Relaxed structures: MoN

Biaxial strain was applied to MoN in the (11-20) plane. Positive strain is tensile. The atoms and the rest of the lattice relaxed, so that the only stress is the imposed one.

MoN (P63/mmc), unstable to distortion according to a learned potential, relaxed in WC (SIESTA):
{"group": "P6_3/mmc", "cell": {"a": 2.842, "c": 5.657}, "sites": [["Mo", "2a", 0, 0, 0], ["N", "2d", "1/3", "2/3", 0.75]]}

MoN (P63/mmc), +0.75% biaxial strain in the (11-20) plane, relaxed in r2SCAN (VASP):
{"group": "Cmcm", "cell": {"a": 2.838, "b": 4.979, "c": 5.718}, "sites": [["Mo", "4a", 0, 0, 0], ["N", "4c", 0, 0.3316, 0.75]]}

MoN (P63/mmc), +0.75% biaxial strain in the (11-20) plane, relaxed in PBEsol (VASP):
{"group": "Cmcm", "cell": {"a": 2.817, "b": 4.943, "c": 5.682}, "sites": [["Mo", "4a", 0, 0, 0], ["N", "4c", 0, 0.3317, 0.75]]}

MoN (P63/mmc), +0.75% biaxial strain in the (11-20) plane, relaxed in WC (SIESTA):
{"group": "Cmcm", "cell": {"a": 2.826, "b": 4.959, "c": 5.699}, "sites": [["Mo", "4a", 0, 0, 0], ["N", "4c", 0, 0.3317, 0.75]]}

MoN (P63/mmc), +1.5% biaxial strain in the (11-20) plane, relaxed in r2SCAN (VASP):
{"group": "Cmcm", "cell": {"a": 2.823, "b": 5.016, "c": 5.76}, "sites": [["Mo", "4a", 0, 0, 0], ["N", "4c", 0, 0.3301, 0.75]]}

MoN (P63/mmc), +1.5% biaxial strain in the (11-20) plane, relaxed in PBEsol (VASP):
{"group": "Cmcm", "cell": {"a": 2.803, "b": 4.98, "c": 5.724}, "sites": [["Mo", "4a", 0, 0, 0], ["N", "4c", 0, 0.3302, 0.75]]}

MoN (P63/mmc), +1.5% biaxial strain in the (11-20) plane, relaxed in WC (SIESTA):
{"group": "Cmcm", "cell": {"a": 2.812, "b": 4.996, "c": 5.742}, "sites": [["Mo", "4a", 0, 0, 0], ["N", "4c", 0, 0.3301, 0.75]]}

MoN (P63/mmc), +2.25% biaxial strain in the (11-20) plane, relaxed in r2SCAN (VASP):
{"group": "Cmcm", "cell": {"a": 2.809, "b": 5.054, "c": 5.803}, "sites": [["Mo", "4a", 0, 0, 0], ["N", "4c", 0, 0.3288, 0.75]]}

MoN (P63/mmc), +2.25% biaxial strain in the (11-20) plane, relaxed in PBEsol (VASP):
{"group": "Cmcm", "cell": {"a": 2.789, "b": 5.017, "c": 5.766}, "sites": [["Mo", "4a", 0, 0, 0], ["N", "4c", 0, 0.3288, 0.75]]}

MoN (P63/mmc), +2.25% biaxial strain in the (11-20) plane, relaxed in WC (SIESTA):
{"group": "Cmcm", "cell": {"a": 2.797, "b": 5.033, "c": 5.784}, "sites": [["Mo", "4a", 0, 0, 0], ["N", "4c", 0, 0.3287, 0.75]]}

MoN (P63/mmc), +2.25% biaxial strain in the (11-20) plane, other dimensions held, relaxed in r2SCAN (VASP):
{"group": "Cmcm", "cell": {"a": 2.853, "b": 5.054, "c": 5.803}, "sites": [["Mo", "4a", 0, 0, 0], ["N", "4c", 0, 0.3307, 0.75]]}

MoN (P63/mmc), +2.25% biaxial strain in the (11-20) plane, other dimensions held, relaxed in PBEsol (VASP):
{"group": "Cmcm", "cell": {"a": 2.833, "b": 5.017, "c": 5.766}, "sites": [["Mo", "4a", 0, 0, 0], ["N", "4c", 0, 0.3308, 0.75]]}

MoN (P63/mmc), +2.25% biaxial strain in the (11-20) plane, other dimensions held, relaxed in WC (SIESTA):
{"group": "Cmcm", "cell": {"a": 2.842, "b": 5.033, "c": 5.784}, "sites": [["Mo", "4a", 0, 0, 0], ["N", "4c", 0, 0.3308, 0.75]]}
